Relaxed structures: Zr2CN

In Zr2CN, every N atom was replaced by B or O. Each began in the structure of Zr2CN, and the atoms and the lattice relaxed within its symmetry.

Zr2CN (P4mm), relaxed in r2SCAN (our DFT code):
{"group": "P4mm", "cell": {"a": 3.287, "c": 13.952}, "sites": [["C", "1a", 0, 0, 0.0029], ["C", "1b", 0.5, 0.5, 0.4986], ["C", "1b", 0.5, 0.5, 0.8316], ["N", "1a", 0, 0, 0.3325], ["N", "1a", 0, 0, 0.6655], ["N", "1b", 0.5, 0.5, 0.1689], ["Zr", "1a", 0, 0, 0.1655], ["Zr", "1a", 0, 0, 0.5], ["Zr", "1a", 0, 0, 0.8334], ["Zr", "1b", 0.5, 0.5, 0.3348], ["Zr", "1b", 0.5, 0.5, 0.6666], ["Zr", "1b", 0.5, 0.5, 0.9997]]}

Zr2CN (P4mm), relaxed in PBEsol (our DFT code):
{"group": "P4mm", "cell": {"a": 3.261, "c": 13.843}, "sites": [["C", "1a", 0, 0, 0.0025], ["C", "1b", 0.5, 0.5, 0.4987], ["C", "1b", 0.5, 0.5, 0.8319], ["N", "1a", 0, 0, 0.3328], ["N", "1a", 0, 0, 0.6656], ["N", "1b", 0.5, 0.5, 0.1685], ["Zr", "1a", 0, 0, 0.1659], ["Zr", "1a", 0, 0, 0.5], ["Zr", "1a", 0, 0, 0.8331], ["Zr", "1b", 0.5, 0.5, 0.0001], ["Zr", "1b", 0.5, 0.5, 0.3343], ["Zr", "1b", 0.5, 0.5, 0.6666]]}

Zr2CN (P4mm), relaxed in vdW-DF2 (VASP):
{"group": "P4mm", "cell": {"a": 3.35, "c": 14.219}, "sites": [["C", "1a", 0, 0, 0.0026], ["C", "1b", 0.5, 0.5, 0.4988], ["C", "1b", 0.5, 0.5, 0.8317], ["N", "1a", 0, 0, 0.3326], ["N", "1a", 0, 0, 0.6656], ["N", "1b", 0.5, 0.5, 0.1687], ["Zr", "1a", 0, 0, 0.1647], ["Zr", "1a", 0, 0, 0.5002], ["Zr", "1a", 0, 0, 0.8338], ["Zr", "1b", 0.5, 0.5, 0.3353], ["Zr", "1b", 0.5, 0.5, 0.6669], ["Zr", "1b", 0.5, 0.5, 0.9991]]}

Zr2CB (P4mm), relaxed in PBEsol (our DFT code):
{"group": "P4mm", "cell": {"a": 3.368, "c": 14.252}, "sites": [["B", "1a", 0, 0, 0.3328], ["B", "1a", 0, 0, 0.6673], ["B", "1b", 0.5, 0.5, 0.1666], ["C", "1a", 0, 0, 0.9981], ["C", "1b", 0.5, 0.5, 0.4997], ["C", "1b", 0.5, 0.5, 0.8351], ["Zr", "1a", 0, 0, 0.1599], ["Zr", "1a", 0, 0, 0.502], ["Zr", "1a", 0, 0, 0.8367], ["Zr", "1b", 0.5, 0.5, 0.3378], ["Zr", "1b", 0.5, 0.5, 0.6694], ["Zr", "1b", 0.5, 0.5, 0.9946]]}

Zr2CB (P4mm), relaxed in vdW-DF2 (VASP):
{"group": "P4mm", "cell": {"a": 3.457, "c": 14.626}, "sites": [["B", "1a", 0, 0, 0.3335], ["B", "1a", 0, 0, 0.6673], ["B", "1b", 0.5, 0.5, 0.1659], ["C", "1a", 0, 0, 0.9976], ["C", "1b", 0.5, 0.5, 0.4998], ["C", "1b", 0.5, 0.5, 0.8355], ["Zr", "1a", 0, 0, 0.16], ["Zr", "1a", 0, 0, 0.5023], ["Zr", "1a", 0, 0, 0.8365], ["Zr", "1b", 0.5, 0.5, 0.3374], ["Zr", "1b", 0.5, 0.5, 0.6697], ["Zr", "1b", 0.5, 0.5, 0.9945]]}

Zr2CO (P4mm), unstable to distortion according to a learned potential, relaxed in PBEsol (our DFT code):
{"group": "P4mm", "cell": {"a": 3.256, "c": 13.858}, "sites": [["C", "1a", 0, 0, 0.0025], ["C", "1b", 0.5, 0.5, 0.5015], ["C", "1b", 0.5, 0.5, 0.8291], ["O", "1a", 0, 0, 0.3336], ["O", "1a", 0, 0, 0.6655], ["O", "1b", 0.5, 0.5, 0.1674], ["Zr", "1a", 0, 0, 0.1614], ["Zr", "1a", 0, 0, 0.4984], ["Zr", "1a", 0, 0, 0.8375], ["Zr", "1b", 0.5, 0.5, 0.3401], ["Zr", "1b", 0.5, 0.5, 0.6652], ["Zr", "1b", 0.5, 0.5, 0.9978]]}

Zr2CO (P4mm), unstable to distortion according to a learned potential, relaxed in vdW-DF2 (VASP):
{"group": "P4mm", "cell": {"a": 3.354, "c": 14.323}, "sites": [["C", "1a", 0, 0, 0.001], ["C", "1b", 0.5, 0.5, 0.5037], ["C", "1b", 0.5, 0.5, 0.8279], ["O", "1a", 0, 0, 0.33], ["O", "1a", 0, 0, 0.666], ["O", "1b", 0.5, 0.5, 0.171], ["Zr", "1a", 0, 0, 0.1564], ["Zr", "1a", 0, 0, 0.4996], ["Zr", "1a", 0, 0, 0.8389], ["Zr", "1b", 0.5, 0.5, 0.3448], ["Zr", "1b", 0.5, 0.5, 0.6655], ["Zr", "1b", 0.5, 0.5, 0.9952]]}

Zr2CO (P4mm), held on the lattice of Zr2CN, relaxed in r2SCAN (our DFT code):
{"group": "P4mm", "cell": {"a": 3.287, "c": 13.952}, "sites": [["C", "1a", 0, 0, 0.002], ["C", "1b", 0.5, 0.5, 0.5026], ["C", "1b", 0.5, 0.5, 0.8283], ["O", "1a", 0, 0, 0.3306], ["O", "1a", 0, 0, 0.6658], ["O", "1b", 0.5, 0.5, 0.1701], ["Zr", "1a", 0, 0, 0.159], ["Zr", "1a", 0, 0, 0.4986], ["Zr", "1a", 0, 0, 0.8382], ["Zr", "1b", 0.5, 0.5, 0.3427], ["Zr", "1b", 0.5, 0.5, 0.665], ["Zr", "1b", 0.5, 0.5, 0.9971]]}

Zr2CO (P4mm), held on the lattice of Zr2CN, relaxed in PBEsol (our DFT code):
{"group": "P4mm", "cell": {"a": 3.261, "c": 13.843}, "sites": [["C", "1a", 0, 0, 0.0025], ["C", "1b", 0.5, 0.5, 0.5015], ["C", "1b", 0.5, 0.5, 0.8292], ["O", "1a", 0, 0, 0.3336], ["O", "1a", 0, 0, 0.6656], ["O", "1b", 0.5, 0.5, 0.1674], ["Zr", "1a", 0, 0, 0.1614], ["Zr", "1a", 0, 0, 0.4984], ["Zr", "1a", 0, 0, 0.8375], ["Zr", "1b", 0.5, 0.5, 0.34], ["Zr", "1b", 0.5, 0.5, 0.6653], ["Zr", "1b", 0.5, 0.5, 0.9977]]}

Zr2CO (P4mm), held on the lattice of Zr2CN, relaxed in vdW-DF2 (VASP):
{"group": "P4mm", "cell": {"a": 3.35, "c": 14.221}, "sites": [["C", "1a", 0, 0, 0.0012], ["C", "1b", 0.5, 0.5, 0.5034], ["C", "1b", 0.5, 0.5, 0.8283], ["O", "1a", 0, 0, 0.33], ["O", "1a", 0, 0, 0.6661], ["O", "1b", 0.5, 0.5, 0.1706], ["Zr", "1a", 0, 0, 0.1573], ["Zr", "1a", 0, 0, 0.4993], ["Zr", "1a", 0, 0, 0.8386], ["Zr", "1b", 0.5, 0.5, 0.344], ["Zr", "1b", 0.5, 0.5, 0.6655], ["Zr", "1b", 0.5, 0.5, 0.9957]]}
